Relaxed structures: NiHfP2

In NiHfP2, one Ni atom in 8 was replaced by Al, Co or Au. All runs used one cell of 32 atoms, in which the atoms and the lattice relaxed.

NiHfP2 (P4/nmm), relaxed in HSE03:
{"group": "P4/nmm", "origin": 2, "cell": {"a": 3.578, "c": 8.803}, "sites": [["Hf", "2c", 0.25, 0.25, 0.2679], ["Ni", "2a", 0.25, 0.75, 0], ["P", "2b", 0.25, 0.75, 0.5], ["P", "2c", 0.25, 0.25, 0.8426]]}

NiHfP2 (P4/nmm), relaxed in HSE06:
{"group": "P4/nmm", "origin": 2, "cell": {"a": 3.575, "c": 8.799}, "sites": [["Hf", "2c", 0.25, 0.25, 0.2677], ["Ni", "2a", 0.25, 0.75, 0], ["P", "2b", 0.25, 0.75, 0.5], ["P", "2c", 0.25, 0.25, 0.8426]]}

Al substituting for Ni in NiHfP2 (P4/nmm), 1 in 8, relaxed in r2SCAN:
{"group": "I-4m2", "cell": {"a": 7.136, "c": 17.954}, "sites": [["Al", "2a", 0, 0, 0], ["Hf", "8i", 0, 0.2442, 0.3634], ["Hf", "8i", 0, 0.254, 0.8629], ["Ni", "2b", 0, 0, 0.5], ["Ni", "4f", 0, 0.5, 0.0004], ["Ni", "8g", 0.2414, 0.2414, 0], ["P", "2c", 0, 0.5, 0.25], ["P", "2d", 0, 0.5, 0.75], ["P", "4e", 0, 0, 0.2497], ["P", "8h", 0.2492, 0.2508, 0.25], ["P", "8i", 0, 0.2505, 0.5786], ["P", "8i", 0, 0.2579, 0.0846]]}

Al substituting for Ni in NiHfP2 (P4/nmm), 1 in 8, relaxed in PBEsol:
{"group": "I-4m2", "cell": {"a": 7.1, "c": 17.764}, "sites": [["Al", "2a", 0, 0, 0], ["Hf", "8i", 0, 0.244, 0.3636], ["Hf", "8i", 0, 0.2538, 0.8632], ["Ni", "2b", 0, 0, 0.5], ["Ni", "4f", 0, 0.5, 0.0009], ["Ni", "8g", 0.2422, 0.2422, 0], ["P", "2c", 0, 0.5, 0.25], ["P", "2d", 0, 0.5, 0.75], ["P", "4e", 0, 0, 0.2495], ["P", "8h", 0.2493, 0.2507, 0.25], ["P", "8i", 0, 0.2508, 0.5793], ["P", "8i", 0, 0.258, 0.0859]]}

Co substituting for Ni in NiHfP2 (P4/nmm), 1 in 8, spin-polarized, relaxed in r2SCAN:
{"group": "I-4m2", "cell": {"a": 7.15, "c": 17.713}, "sites": [["Co", "2a", 0, 0, 0], ["Hf", "8i", 0, 0.2489, 0.3649], ["Hf", "8i", 0, 0.2506, 0.8656], ["Ni", "2b", 0, 0, 0.5], ["Ni", "4f", 0, 0.5, 0.0003], ["Ni", "8g", 0.2499, 0.2499, 0], ["P", "2c", 0, 0.5, 0.25], ["P", "2d", 0, 0.5, 0.75], ["P", "4e", 0, 0, 0.2495], ["P", "8h", 0.2498, 0.2502, 0.75], ["P", "8i", 0, 0.2498, 0.5797], ["P", "8i", 0, 0.2508, 0.0785]]}

Co substituting for Ni in NiHfP2 (P4/nmm), 1 in 8, spin-polarized, relaxed in PBEsol:
{"group": "I-4m2", "cell": {"a": 7.117, "c": 17.482}, "sites": [["Co", "2a", 0, 0, 0], ["Hf", "8i", 0, 0.2493, 0.3651], ["Hf", "8i", 0, 0.2506, 0.8657], ["Ni", "2b", 0, 0, 0.5], ["Ni", "4f", 0, 0.5, 0.0007], ["Ni", "8g", 0.2497, 0.2497, 0.5], ["P", "2c", 0, 0.5, 0.25], ["P", "2d", 0, 0.5, 0.75], ["P", "4e", 0, 0, 0.2495], ["P", "8h", 0.2496, 0.2504, 0.75], ["P", "8i", 0, 0.2492, 0.0788], ["P", "8i", 0, 0.25, 0.5806]]}

Au substituting for Ni in NiHfP2 (P4/nmm), 1 in 8, relaxed in r2SCAN:
{"group": "I-4m2", "cell": {"a": 7.187, "c": 17.909}, "sites": [["Au", "2a", 0, 0, 0], ["Hf", "8i", 0, 0.246, 0.3638], ["Hf", "8i", 0, 0.2519, 0.8634], ["Ni", "2b", 0, 0, 0.5], ["Ni", "4f", 0, 0.5, 0.0002], ["Ni", "8g", 0.2459, 0.2459, 0.5], ["P", "2c", 0, 0.5, 0.25], ["P", "2d", 0, 0.5, 0.75], ["P", "4e", 0, 0, 0.2496], ["P", "8h", 0.2495, 0.2505, 0.75], ["P", "8i", 0, 0.2514, 0.5784], ["P", "8i", 0, 0.2649, 0.0857]]}

Au substituting for Ni in NiHfP2 (P4/nmm), 1 in 8, relaxed in PBEsol:
{"group": "I-4m2", "cell": {"a": 7.157, "c": 17.682}, "sites": [["Au", "2a", 0, 0, 0], ["Hf", "8i", 0, 0.2451, 0.364], ["Hf", "8i", 0, 0.2519, 0.8639], ["Ni", "2b", 0, 0, 0.5], ["Ni", "4f", 0, 0.5, 0.0008], ["Ni", "8g", 0.2462, 0.2462, 0.5], ["P", "2c", 0, 0.5, 0.25], ["P", "2d", 0, 0.5, 0.75], ["P", "4e", 0, 0, 0.2493], ["P", "8h", 0.2493, 0.2507, 0.75], ["P", "8i", 0, 0.2516, 0.5793], ["P", "8i", 0, 0.2645, 0.0868]]}

Au substituting for Ni in NiHfP2 (P4/nmm), 1 in 8, relaxed in HSE03:
{"group": "I-4m2", "cell": {"a": 7.184, "c": 17.853}, "sites": [["Au", "2a", 0, 0, 0], ["Hf", "8i", 0, 0.2456, 0.3646], ["Hf", "8i", 0, 0.2523, 0.8643], ["Ni", "2b", 0, 0, 0.5], ["Ni", "4f", 0, 0.5, 0.0007], ["Ni", "8g", 0.2465, 0.2465, 0.5], ["P", "2c", 0, 0.5, 0.25], ["P", "2d", 0, 0.5, 0.75], ["P", "4e", 0, 0, 0.2494], ["P", "8h", 0.2494, 0.2506, 0.75], ["P", "8i", 0, 0.2513, 0.5786], ["P", "8i", 0, 0.2644, 0.0861]]}

Au substituting for Ni in NiHfP2 (P4/nmm), 1 in 8, relaxed in HSE06:
{"group": "I-4m2", "cell": {"a": 7.177, "c": 17.848}, "sites": [["Au", "2a", 0, 0, 0], ["Hf", "8i", 0, 0.2457, 0.3648], ["Hf", "8i", 0, 0.2523, 0.8644], ["Ni", "2b", 0, 0, 0.5], ["Ni", "4f", 0, 0.5, 0.0007], ["Ni", "8g", 0.2466, 0.2466, 0.5], ["P", "2c", 0, 0.5, 0.25], ["P", "2d", 0, 0.5, 0.75], ["P", "4e", 0, 0, 0.2494], ["P", "8h", 0.2494, 0.2506, 0.75], ["P", "8i", 0, 0.2513, 0.5785], ["P", "8i", 0, 0.2643, 0.0861]]}
